Computed properties of SrCa2MgGe2 (Pmn21)

This crystal was built from SrCa2MgPb2 (Pmn21; itself made from SrCaPb by substitution) by replacing Pb by Ge.

Structure relaxed by PBE in the program GPAW. Also run on that structure: the hybrid PBE0 (VASP) and r2SCAN (VASP).

Computing times, on virtual CPUs of a shared server
Method | k-points | One run
PBE (GPAW) | 5×3×3 | 4 min on 2 CPUs
r2SCAN (VASP) | 5×3×3 | not given
PBE0 (VASP) | 3×2×2 | not given
One run is the wall time to compute the 12-atom cell from scratch, at fixed geometry with those k-points, plus any analysis of its bands, orbitals and charges, which differs between methods.

The PBE0 k-mesh misses a band edge, which was reached by a step of 0.38 eV along the PBE bands.

data_SrCa2MgGe2
_symmetry_space_group_name_H-M 'Pmn21'
_symmetry_Int_Tables_number 31
_cell_length_a 4.77
_cell_length_b 7.781
_cell_length_c 9.461
_cell_angle_alpha 90
_cell_angle_beta 90
_cell_angle_gamma 90
loop_
_atom_site_label
_atom_site_fract_x
_atom_site_fract_y
_atom_site_fract_z
Mg1 0 0.1888 0.6084
Ca1 0 0.8396 0.408
Ca2 0 0.4618 0.1123
Sr1 0 0.7823 0.8208
Ge1 0 0.0209 0.1117
Ge2 0 0.4665 0.4388

Property | Method and value
Band gap (eV) | PBE gives 0.04, PBE0 gives 0.98, r2SCAN gives 0.22
Formation energy (eV/atom) | PBE gives −0.484
Volume per atom (Å³) | PBE gives 29.27

Local-orbital PBE+D3(BJ) in the program CP2K has no result, as it failed a test of convergence. The machine-learned potential PET-OMAD-S+D3(BJ) has no result, as it relaxes the parent to another structure.